Relaxed structures: PtAgBi2O6

One point defect at a time was put into PtAgBi2O6: O vacancy (4-fold site); N interstitial; B interstitial. The perfect cell has 30 atoms. Its lattice was held, and the atoms relaxed.

PtAgBi2O6 (R3), relaxed in PBEsol:
{"group": "R3", "cell": {"a": 5.759, "c": 15.075}, "sites": [["Ag", "3a", 0, 0, 0.0055], ["Bi", "3a", 0, 0, 0.2384], ["Bi", "3a", 0, 0, 0.7627], ["O", "9b", 0.0136, 0.738, 0.36], ["O", "9b", 0.0234, 0.3832, 0.1799], ["Pt", "3a", 0, 0, 0.4435]]}

PtAgBi2O6 (R3), relaxed in r2SCAN:
{"group": "R3", "cell": {"a": 5.754, "c": 15.038}, "sites": [["Ag", "3a", 0, 0, 0.9779], ["Bi", "3a", 0, 0, 0.2417], ["Bi", "3a", 0, 0, 0.7592], ["O", "9b", 0.0026, 0.7326, 0.3635], ["O", "9b", 0.0152, 0.3848, 0.1843], ["Pt", "3a", 0, 0, 0.4476]]}

A neutral O vacancy (4-fold site) in PtAgBi2O6 (R3), 30-atom cell, relaxed in PBEsol:
29
Lattice="2.8795 4.9874 0 5.7589 0 0 0 0 -15.0751" pbc="T T T"
Ag 8.6 4.968 -14.932
O 4.191 3.232 -14.651
O 6.422 4.69 -14.684
O 6.575 2.001 -14.628
Bi 2.841 1.674 -13.576
Pt 5.745 3.338 -13.39
O 7.462 3.254 -12.357
O 5.015 4.881 -12.346
O 4.796 1.957 -12.25
Bi 5.738 0.115 -11.401
O 4.264 0.127 -9.599
O 1.013 1.222 -9.591
Ag 3.139 2.119 -9.632
Bi 5.766 3.255 -8.78
Pt 3.001 4.807 -8.442
O 7.602 3.494 -7.438
O 4.705 4.659 -7.363
O 5.051 1.86 -7.173
Bi 2.918 1.64 -6.494
Ag 5.729 3.318 -5.516
O 3.617 0.245 -4.611
O 1.219 1.615 -4.578
O 3.55 2.973 -4.633
Bi 8.575 4.951 -3.603
Pt 2.803 1.611 -3.386
O 1.825 0.197 -2.324
O 4.53 1.463 -2.341
O 2.108 3.169 -2.328
Bi 5.704 3.284 -1.424

A neutral O vacancy (4-fold site) in PtAgBi2O6 (R3), 30-atom cell, relaxed in r2SCAN:
29
Lattice="2.8769 4.983 0 5.7539 0 0 0 0 -15.0378" pbc="T T T"
O 6.5 4.64 -14.572
O 6.49 1.935 -14.475
O 4.18 3.331 -14.51
Bi 2.825 1.684 -13.547
Pt 5.746 3.346 -13.265
O 7.465 3.114 -12.225
O 5.143 4.948 -12.222
O 4.69 2.038 -12.105
Bi 5.726 0.173 -11.429
Ag 3.115 2.075 -9.942
O 4.315 0.044 -9.667
O 1.002 1.187 -9.664
Bi 5.774 3.242 -8.794
Pt 3.051 4.748 -8.503
O 7.642 3.403 -7.516
O 4.772 4.69 -7.409
O 4.966 1.918 -7.175
Bi 2.928 1.654 -6.48
Ag 5.724 3.337 -5.498
O 3.519 2.977 -4.568
O 3.6 0.251 -4.529
O 1.17 1.639 -4.464
Bi 8.547 4.957 -3.594
Pt 2.781 1.619 -3.301
O 4.525 1.446 -2.258
O 1.793 0.196 -2.225
O 2.107 3.196 -2.228
Bi 5.692 3.292 -1.332
Ag 8.598 4.97 -0.336

A neutral N interstitial in PtAgBi2O6 (R3), 30-atom cell, relaxed in PBEsol:
31
Lattice="2.8795 4.9874 0 5.7589 0 0 0 0 -15.0751" pbc="T T T"
O 6.588 1.926 -15.006
O 6.826 4.457 -14.699
O 4.424 3.452 -14.607
Bi 3.168 1.724 -14.194
Pt 6.042 3.091 -13.458
O 4.873 1.633 -12.657
O 2.065 2.737 -12.56
N 5.911 4.352 -12.049
O 2.115 0.159 -11.857
Bi 8.244 4.821 -11.388
Ag 2.637 1.681 -9.781
O 6.267 1.322 -9.598
O 3.519 3.634 -9.508
O 6.934 4.966 -9.522
Bi 5.595 3.292 -8.55
Pt 8.49 4.984 -8.267
O 4.958 1.566 -7.187
O 7.491 3.599 -7.174
O 4.442 4.834 -7.216
Bi 2.776 1.682 -6.393
Ag 5.716 3.399 -5.371
O 3.603 0.359 -4.56
O 3.67 3.044 -4.59
O 1.309 1.791 -4.535
Bi 5.765 0.07 -3.694
Pt 2.888 1.727 -3.314
O 1.826 0.366 -2.291
O 4.575 1.47 -2.26
O 2.298 3.327 -2.245
Bi 5.865 3.357 -1.494
Ag 3.02 4.951 -0.517

A neutral N interstitial in PtAgBi2O6 (R3), 30-atom cell, relaxed in r2SCAN:
31
Lattice="2.8769 4.983 0 5.7539 0 0 0 0 -15.0378" pbc="T T T"
O 6.522 1.89 -14.959
O 6.808 4.396 -14.564
O 4.376 3.422 -14.487
Bi 3.124 1.684 -14.147
Pt 6 3.018 -13.369
O 4.782 1.585 -12.57
O 2.041 2.637 -12.501
O 2.116 0.11 -11.856
N 5.883 4.251 -11.945
Bi 8.243 4.815 -11.352
Ag 2.666 1.748 -10.02
O 6.284 1.352 -9.624
O 4.088 0.03 -9.503
O 3.571 3.659 -9.47
Bi 5.631 3.322 -8.577
Pt 5.65 0.042 -8.255
O 4.979 1.625 -7.188
O 7.535 3.627 -7.157
O 4.502 4.88 -7.217
Bi 2.802 1.72 -6.39
Ag 5.72 3.417 -5.394
O 3.624 0.389 -4.558
O 1.309 1.78 -4.55
O 3.665 3.082 -4.562
Bi 5.76 0.088 -3.673
Pt 2.878 1.739 -3.31
O 1.805 0.379 -2.298
O 4.566 1.483 -2.244
O 2.249 3.331 -2.244
Bi 5.844 3.34 -1.435
Ag 2.993 4.893 -0.504

A neutral B interstitial in PtAgBi2O6 (R3), 30-atom cell, relaxed in PBEsol:
31
Lattice="2.8795 4.9874 0 5.7589 0 0 0 0 -15.0751" pbc="T T T"
O 6.278 2.318 -14.867
Bi 2.772 1.971 -14.351
O 3.896 3.918 -14.019
O 6.838 4.93 -13.935
Pt 5.709 3.424 -13.269
O 1.678 2.885 -12.437
Bi 8.328 4.868 -12.138
O 4.562 2.194 -12.026
O 5.144 4.375 -11.592
B 4.628 3.201 -11.059
O 7.664 4.4 -9.901
O 4.194 3.087 -9.777
Ag 3.227 0.932 -9.699
O 1.1 1.192 -9.644
Pt 3.36 4.635 -8.557
Bi 6.294 2.926 -8.479
O 2.53 3.092 -7.555
O 5.331 1.035 -7.515
O 4.847 4.798 -7.111
Bi 3.199 1.442 -6.326
Ag 5.567 3.269 -5.535
O 1.826 2.559 -4.882
Bi 5.531 0.001 -4.067
O 3.331 0.39 -4.037
O 4.256 3.028 -3.698
Pt 2.639 2.048 -3.113
O 6.529 1.358 -2.503
O 7.77 3.795 -2.383
Bi 5.477 3.215 -1.76
O 3.711 1.769 -1.406
Ag 5.649 0.061 -0.586

A neutral B interstitial in PtAgBi2O6 (R3), 30-atom cell, relaxed in r2SCAN:
31
Lattice="2.8769 4.983 0 5.7539 0 0 0 0 -15.0378" pbc="T T T"
O 6.294 2.451 -14.888
Bi 2.776 2.004 -14.335
O 3.898 3.916 -14.007
O 3.966 0.009 -13.848
Pt 5.719 3.463 -13.245
O 1.694 2.915 -12.41
Bi 8.318 4.888 -12.069
O 4.568 2.205 -12.002
O 5.16 4.376 -11.549
B 4.645 3.204 -11.042
O 7.597 4.349 -9.904
O 4.203 3.095 -9.768
Ag 3.176 0.992 -9.749
O 0.991 1.203 -9.679
Pt 3.3 4.637 -8.574
Bi 6.24 2.895 -8.459
O 5.242 1.033 -7.555
O 2.524 3.049 -7.552
O 4.819 4.883 -7.178
Bi 3.125 1.463 -6.298
Ag 5.601 3.471 -5.536
O 1.7 2.285 -4.846
Bi 5.422 0.284 -3.952
O 3.217 0.174 -3.796
O 4.509 2.423 -3.781
Pt 2.686 1.973 -3.089
O 0.848 1.421 -2.382
O 7.933 3.799 -2.39
Bi 5.538 3.272 -1.817
O 3.78 1.789 -1.381
Ag 5.619 0.139 -0.532
